Relaxed structures: Hf2Ni4ZnGa

The Zn and Ga atoms of Hf2Ni4ZnGa were arranged in different patterns on the sites that they share. All patterns used one cell of 24 atoms with 6 of these sites, and the atoms and the lattice relaxed.

Hf2Ni4ZnGa (P-3m1), relaxed in PBEsol (VASP):
{"group": "P-3m1", "cell": {"a": 4.031, "c": 7.876}, "sites": [["Ga", "1b", 0, 0, 0.5], ["Hf", "2d", "1/3", "2/3", 0.248], ["Ni", "2d", "1/3", "2/3", 0.5863], ["Ni", "2d", "1/3", "2/3", 0.913], ["Zn", "1a", 0, 0, 0]]}

Hf2Ni4ZnGa (P-31m), relaxed in PBEsol (VASP):
{"group": "P-31m", "cell": {"a": 6.982, "c": 7.872}, "sites": [["Ga", "1a", 0, 0, 0], ["Ga", "2d", "1/3", "2/3", 0.5], ["Hf", "6k", 0, 0.333, 0.2492], ["Ni", "6k", 0, 0.3327, 0.9133], ["Ni", "6k", 0, 0.3342, 0.5864], ["Zn", "1b", 0, 0, 0.5], ["Zn", "2c", "1/3", "2/3", 0]]}

Hf2Ni4ZnGa (P312), relaxed in PBEsol (VASP):
{"group": "P312", "cell": {"a": 6.983, "c": 7.87}, "sites": [["Ga", "1c", "1/3", "2/3", 0], ["Ga", "1d", "1/3", "2/3", 0.5], ["Ga", "1f", "2/3", "1/3", 0.5], ["Hf", "6l", 0.3323, 0.0008, 0.2492], ["Ni", "6l", 0.0002, 0.3345, 0.5864], ["Ni", "6l", 0.001, 0.3346, 0.9133], ["Zn", "1a", 0, 0, 0], ["Zn", "1b", 0, 0, 0.5], ["Zn", "1e", "2/3", "1/3", 0]]}
